Relaxed structures: ReSnS2Te2

Biaxial strain was applied to ReSnS2Te2 in the (100) plane. Positive strain is tensile. Indices refer to the conventional cell of the ordered crystal (Imm2). The atoms and the rest of the lattice relaxed, so that the only stress is the imposed one.

ReSnS2Te2 (Imm2), relaxed in r2SCAN (VASP):
{"group": "Imm2", "cell": {"a": 6.919, "b": 8.489, "c": 11.435}, "sites": [["Re", "4c", 0.1898, 0, 0.8824], ["S", "4c", 0.2474, 0, 0.0844], ["S", "4d", 0, 0.2265, 0.8924], ["Sn", "4d", 0, 0.2271, 0.1243], ["Te", "4c", 0.2085, 0, 0.6421], ["Te", "4d", 0, 0.2817, 0.3743]]}

ReSnS2Te2 (Imm2), -0.5% biaxial strain in the (100) plane, relaxed in r2SCAN (VASP):
{"group": "Imm2", "cell": {"a": 6.931, "b": 8.446, "c": 11.378}, "sites": [["Re", "4c", 0.1895, 0, 0.8819], ["S", "4c", 0.2471, 0, 0.0851], ["S", "4d", 0, 0.2276, 0.8918], ["Sn", "4d", 0, 0.2278, 0.1248], ["Te", "4c", 0.209, 0, 0.641], ["Te", "4d", 0, 0.2808, 0.3753]]}

ReSnS2Te2 (Imm2), -0.5% biaxial strain in the (100) plane, relaxed in PBEsol (VASP):
{"group": "Imm2", "cell": {"a": 6.856, "b": 8.44, "c": 11.21}, "sites": [["Re", "4c", 0.1917, 0, 0.8805], ["S", "4c", 0.2496, 0.5, 0.5847], ["S", "4d", 0, 0.2267, 0.8897], ["Sn", "4d", 0, 0.2282, 0.1264], ["Te", "4c", 0.2146, 0, 0.6391], ["Te", "4d", 0, 0.2811, 0.3795]]}

ReSnS2Te2 (Imm2), +0.5% biaxial strain in the (100) plane, relaxed in r2SCAN (VASP):
{"group": "Imm2", "cell": {"a": 6.907, "b": 8.531, "c": 11.492}, "sites": [["Re", "4c", 0.19, 0, 0.8828], ["S", "4c", 0.2477, 0, 0.0836], ["S", "4d", 0, 0.2255, 0.893], ["Sn", "4d", 0, 0.2265, 0.1239], ["Te", "4c", 0.2081, 0, 0.6432], ["Te", "4d", 0, 0.2825, 0.3734]]}

ReSnS2Te2 (Imm2), +0.5% biaxial strain in the (100) plane, relaxed in PBEsol (VASP):
{"group": "Imm2", "cell": {"a": 6.831, "b": 8.525, "c": 11.323}, "sites": [["Re", "4c", 0.1921, 0, 0.8813], ["S", "4c", 0.2493, 0.5, 0.5832], ["S", "4d", 0, 0.2247, 0.8909], ["Sn", "4d", 0, 0.2275, 0.1255], ["Te", "4c", 0.2145, 0, 0.6415], ["Te", "4d", 0, 0.2824, 0.3775]]}

ReSnS2Te2 (Imm2), +1% biaxial strain in the (100) plane, relaxed in r2SCAN (VASP):
{"group": "Imm2", "cell": {"a": 6.897, "b": 8.573, "c": 11.549}, "sites": [["Re", "4c", 0.1902, 0.5, 0.8832], ["S", "4c", 0.2479, 0.5, 0.0829], ["S", "4d", 0, 0.2756, 0.8935], ["Sn", "4d", 0, 0.2741, 0.1235], ["Te", "4c", 0.2076, 0.5, 0.6443], ["Te", "4d", 0, 0.2165, 0.3725]]}

ReSnS2Te2 (Imm2), +1% biaxial strain in the (100) plane, relaxed in PBEsol (VASP):
{"group": "Imm2", "cell": {"a": 6.817, "b": 8.567, "c": 11.379}, "sites": [["Re", "4c", 0.1924, 0.5, 0.8817], ["S", "4c", 0.2491, 0, 0.5824], ["S", "4d", 0, 0.2763, 0.8915], ["Sn", "4d", 0, 0.2729, 0.1251], ["Te", "4c", 0.2145, 0.5, 0.6427], ["Te", "4d", 0, 0.2169, 0.3765]]}

ReSnS2Te2 (Imm2), +1% biaxial strain in the (100) plane, other dimensions held, relaxed in r2SCAN (VASP):
{"group": "Imm2", "cell": {"a": 6.919, "b": 8.573, "c": 11.549}, "sites": [["Re", "4c", 0.1899, 0, 0.8833], ["S", "4c", 0.2471, 0, 0.083], ["S", "4d", 0, 0.2242, 0.8935], ["Sn", "4d", 0, 0.2262, 0.1235], ["Te", "4c", 0.2071, 0, 0.6443], ["Te", "4d", 0, 0.284, 0.3725]]}

ReSnS2Te2 (Imm2), +1% biaxial strain in the (100) plane, other dimensions held, relaxed in PBEsol (VASP):
{"group": "Imm2", "cell": {"a": 6.843, "b": 8.567, "c": 11.379}, "sites": [["Re", "4c", 0.1921, 0, 0.8817], ["S", "4c", 0.2499, 0, 0.0824], ["S", "4d", 0, 0.2234, 0.8914], ["Sn", "4d", 0, 0.2276, 0.1251], ["Te", "4c", 0.214, 0, 0.6427], ["Te", "4d", 0, 0.2838, 0.3766]]}
